Relaxed structures: Sr2Pt3ZnGe4

In Sr2Pt3ZnGe4, every Pt atom was replaced by Ni or Pd. Each began in the structure of Sr2Pt3ZnGe4, and the atoms and the lattice relaxed within its symmetry.

Sr2Pt3ZnGe4 (P-4m2), relaxed in PBEsol (our DFT code):
{"group": "P-4m2", "cell": {"a": 4.368, "c": 10.157}, "sites": [["Ge", "1c", 0.5, 0.5, 0.5], ["Ge", "1d", 0, 0, 0.5], ["Ge", "2g", 0, 0.5, 0.8675], ["Pt", "1a", 0, 0, 0], ["Pt", "2g", 0, 0.5, 0.6218], ["Sr", "2g", 0, 0.5, 0.2507], ["Zn", "1b", 0.5, 0.5, 0]]}

Sr2Pt3ZnGe4 (P-4m2), relaxed in optB88-vdW (VASP):
{"group": "P-4m2", "cell": {"a": 4.453, "c": 10.317}, "sites": [["Ge", "1c", 0.5, 0.5, 0.5], ["Ge", "1d", 0, 0, 0.5], ["Ge", "2g", 0, 0.5, 0.8677], ["Pt", "1a", 0, 0, 0], ["Pt", "2g", 0, 0.5, 0.6225], ["Sr", "2g", 0, 0.5, 0.25], ["Zn", "1b", 0.5, 0.5, 0]]}

Sr2Pt3ZnGe4 (P-4m2), relaxed in MS1 (VASP):
{"group": "P-4m2", "cell": {"a": 4.385, "c": 10.151}, "sites": [["Ge", "1c", 0.5, 0.5, 0.5], ["Ge", "1d", 0, 0, 0.5], ["Ge", "2g", 0, 0.5, 0.8683], ["Pt", "1a", 0, 0, 0], ["Pt", "2g", 0, 0.5, 0.6209], ["Sr", "2g", 0, 0.5, 0.2507], ["Zn", "1b", 0.5, 0.5, 0]]}

Sr2Pt3ZnGe4 (P-4m2), relaxed in HSE06 (our DFT code):
{"group": "P-4m2", "cell": {"a": 4.401, "c": 10.196}, "sites": [["Ge", "1c", 0.5, 0.5, 0.5], ["Ge", "1d", 0, 0, 0.5], ["Ge", "2g", 0, 0.5, 0.8667], ["Pt", "1a", 0, 0, 0], ["Pt", "2g", 0, 0.5, 0.619], ["Sr", "2g", 0, 0.5, 0.2514], ["Zn", "1b", 0.5, 0.5, 0]]}

Sr2Pt3ZnGe4 (P-4m2), relaxed in HSE12 (our DFT code):
{"group": "P-4m2", "cell": {"a": 4.396, "c": 10.179}, "sites": [["Ge", "1c", 0.5, 0.5, 0.5], ["Ge", "1d", 0, 0, 0.5], ["Ge", "2g", 0, 0.5, 0.8667], ["Pt", "1a", 0, 0, 0], ["Pt", "2g", 0, 0.5, 0.6187], ["Sr", "2g", 0, 0.5, 0.2516], ["Zn", "1b", 0.5, 0.5, 0]]}

Sr2Ni3ZnGe4 (P-4m2), relaxed in PBEsol (our DFT code):
{"group": "P-4m2", "cell": {"a": 4.191, "c": 9.878}, "sites": [["Ge", "1c", 0.5, 0.5, 0.5], ["Ge", "1d", 0, 0, 0.5], ["Ge", "2g", 0, 0.5, 0.8632], ["Ni", "1a", 0, 0, 0], ["Ni", "2g", 0, 0.5, 0.6188], ["Sr", "2g", 0, 0.5, 0.2521], ["Zn", "1b", 0.5, 0.5, 0]]}

Sr2Ni3ZnGe4 (P-4m2), relaxed in HSE06 (our DFT code):
{"group": "P-4m2", "cell": {"a": 4.24, "c": 9.927}, "sites": [["Ge", "1c", 0.5, 0.5, 0.5], ["Ge", "1d", 0, 0, 0.5], ["Ge", "2g", 0, 0.5, 0.8641], ["Ni", "1a", 0, 0, 0], ["Ni", "2g", 0, 0.5, 0.6143], ["Sr", "2g", 0, 0.5, 0.2524], ["Zn", "1b", 0.5, 0.5, 0]]}

Sr2Ni3ZnGe4 (P-4m2), relaxed in HSE12 (our DFT code):
{"group": "P-4m2", "cell": {"a": 4.236, "c": 9.903}, "sites": [["Ge", "1c", 0.5, 0.5, 0.5], ["Ge", "1d", 0, 0, 0.5], ["Ge", "2g", 0, 0.5, 0.8645], ["Ni", "1a", 0, 0, 0], ["Ni", "2g", 0, 0.5, 0.6135], ["Sr", "2g", 0, 0.5, 0.2526], ["Zn", "1b", 0.5, 0.5, 0]]}

Sr2Pd3ZnGe4 (P-4m2), relaxed in PBEsol (our DFT code):
{"group": "P-4m2", "cell": {"a": 4.338, "c": 10.296}, "sites": [["Ge", "1c", 0.5, 0.5, 0.5], ["Ge", "1d", 0, 0, 0.5], ["Ge", "2g", 0, 0.5, 0.8687], ["Pd", "1a", 0, 0, 0], ["Pd", "2g", 0, 0.5, 0.6259], ["Sr", "2g", 0, 0.5, 0.2507], ["Zn", "1b", 0.5, 0.5, 0]]}

Sr2Pd3ZnGe4 (P-4m2), relaxed in optB88-vdW (VASP):
{"group": "P-4m2", "cell": {"a": 4.42, "c": 10.465}, "sites": [["Ge", "1c", 0.5, 0.5, 0.5], ["Ge", "1d", 0, 0, 0.5], ["Ge", "2g", 0, 0.5, 0.8687], ["Pd", "1a", 0, 0, 0], ["Pd", "2g", 0, 0.5, 0.6265], ["Sr", "2g", 0, 0.5, 0.2499], ["Zn", "1b", 0.5, 0.5, 0]]}

Sr2Pd3ZnGe4 (P-4m2), relaxed in MS1 (VASP):
{"group": "P-4m2", "cell": {"a": 4.376, "c": 10.267}, "sites": [["Ge", "1c", 0.5, 0.5, 0.5], ["Ge", "1d", 0, 0, 0.5], ["Ge", "2g", 0, 0.5, 0.8698], ["Pd", "1a", 0, 0, 0], ["Pd", "2g", 0, 0.5, 0.624], ["Sr", "2g", 0, 0.5, 0.2507], ["Zn", "1b", 0.5, 0.5, 0]]}

Sr2Pd3ZnGe4 (P-4m2), relaxed in HSE06 (our DFT code):
{"group": "P-4m2", "cell": {"a": 4.382, "c": 10.378}, "sites": [["Ge", "1c", 0.5, 0.5, 0.5], ["Ge", "1d", 0, 0, 0.5], ["Ge", "2g", 0, 0.5, 0.869], ["Pd", "1a", 0, 0, 0], ["Pd", "2g", 0, 0.5, 0.6241], ["Sr", "2g", 0, 0.5, 0.2512], ["Zn", "1b", 0.5, 0.5, 0]]}

Sr2Pd3ZnGe4 (P-4m2), relaxed in HSE12 (our DFT code):
{"group": "P-4m2", "cell": {"a": 4.376, "c": 10.363}, "sites": [["Ge", "1c", 0.5, 0.5, 0.5], ["Ge", "1d", 0, 0, 0.5], ["Ge", "2g", 0, 0.5, 0.8691], ["Pd", "1a", 0, 0, 0], ["Pd", "2g", 0, 0.5, 0.6237], ["Sr", "2g", 0, 0.5, 0.2513], ["Zn", "1b", 0.5, 0.5, 0]]}

Sr2Ni3ZnGe4 (P-4m2), held on the lattice of Sr2Pt3ZnGe4, relaxed in r2SCAN (our DFT code):
{"group": "P-4m2", "cell": {"a": 4.401, "c": 10.197}, "sites": [["Ge", "1c", 0.5, 0.5, 0.5], ["Ge", "1d", 0, 0, 0.5], ["Ge", "2g", 0, 0.5, 0.8661], ["Ni", "1a", 0, 0, 0], ["Ni", "2g", 0, 0.5, 0.6115], ["Sr", "2g", 0, 0.5, 0.2524], ["Zn", "1b", 0.5, 0.5, 0]]}

Sr2Ni3ZnGe4 (P-4m2), held on the lattice of Sr2Pt3ZnGe4, relaxed in PBEsol (our DFT code):
{"group": "P-4m2", "cell": {"a": 4.368, "c": 10.157}, "sites": [["Ge", "1c", 0.5, 0.5, 0.5], ["Ge", "1d", 0, 0, 0.5], ["Ge", "2g", 0, 0.5, 0.8649], ["Ni", "1a", 0, 0, 0], ["Ni", "2g", 0, 0.5, 0.614], ["Sr", "2g", 0, 0.5, 0.2523], ["Zn", "1b", 0.5, 0.5, 0]]}

Sr2Ni3ZnGe4 (P-4m2), held on the lattice of Sr2Pt3ZnGe4, relaxed in HSE06 (our DFT code):
{"group": "P-4m2", "cell": {"a": 4.402, "c": 10.196}, "sites": [["Ge", "1c", 0.5, 0.5, 0.5], ["Ge", "1d", 0, 0, 0.5], ["Ge", "2g", 0, 0.5, 0.8673], ["Ni", "1a", 0, 0, 0], ["Ni", "2g", 0, 0.5, 0.6073], ["Sr", "2g", 0, 0.5, 0.2529], ["Zn", "1b", 0.5, 0.5, 0]]}

Sr2Ni3ZnGe4 (P-4m2), held on the lattice of Sr2Pt3ZnGe4, relaxed in HSE12 (our DFT code):
{"group": "P-4m2", "cell": {"a": 4.396, "c": 10.179}, "sites": [["Ge", "1c", 0.5, 0.5, 0.5], ["Ge", "1d", 0, 0, 0.5], ["Ge", "2g", 0, 0.5, 0.8682], ["Ni", "1a", 0, 0, 0], ["Ni", "2g", 0, 0.5, 0.6059], ["Sr", "2g", 0, 0.5, 0.2532], ["Zn", "1b", 0.5, 0.5, 0]]}
